Hexagonal ThCd3 from first principles

The starting structure is Materials Project mp-1025443.

How was it computed?
r2SCAN: meta-GGA DFT (our DFT code), gave the structure
PBEsol: plane-wave DFT (our DFT code), relaxed for itself
PET-MAD-S 1.6: machine-learned potential, relaxed for itself
optB86b-vdW: plane-wave DFT (VASP), at the r2SCAN geometry

Computing times, on virtual CPUs of a shared Intel Xeon (Granite Rapids) server
Method | k-points | One run
r2SCAN (our DFT code) | 7×7×8 | 89 s on 2 CPUs
r2SCAN (VASP) | 7×7×8 | not given
PBEsol (our DFT code) | 7×7×8 | 79 s on 1 CPU
optB86b-vdW (VASP) | 7×7×8 | not given
r2SCAN+SOC (our DFT code) | 7×7×8 | 5.2 min on 4 CPUs
PET-MAD-S 1.6 | n/a | under 1 s on 1 CPU
One run is the wall time to compute the 8-atom cell from scratch, at fixed geometry with those k-points, plus any analysis of its bands, orbitals and charges, which differs between methods.

The density of states is a broadened average over interpolated bands, and can be 20% or more from the value at the Fermi level itself.

What does the calculation predict?
Property | Method and value
Formation energy (eV/atom) | r2SCAN gives −0.188, PBEsol gives −0.158, PET-MAD-S 1.6 gives −0.193
Volume per atom (Å³) | r2SCAN gives 24.84, PBEsol gives 23.94, PET-MAD-S 1.6 gives 24.71
Bulk modulus (GPa) | PBEsol gives 78
Density of states at E_F (states/eV per atom) | r2SCAN gives 0.48, PBEsol gives 0.52, optB86b-vdW gives 0.55
Shear modulus (GPa) | PBEsol gives 20
Debye temperature from elasticity (K) | PBEsol gives 165
Highest phonon at Γ (cm⁻¹) | PBEsol gives 150, PET-MAD-S 1.6 gives 144

It has no band gap in r2SCAN.

What is known of its stability?
At 0 K, PBEsol finds no imaginary vibration at the zone centre, though PET-MAD-S 1.6 finds it unstable against strain.

Where are the atoms?
{"space_group": "P63/mmc (No. 194)", "abc_angstrom": [6.824, 6.824, 4.928], "angles": [90, 90, 120], "sites": [["Cd", "6h", 0.1547, 0.3094, 0.25], ["Th", "2d", 0.6667, 0.3333, 0.25]]}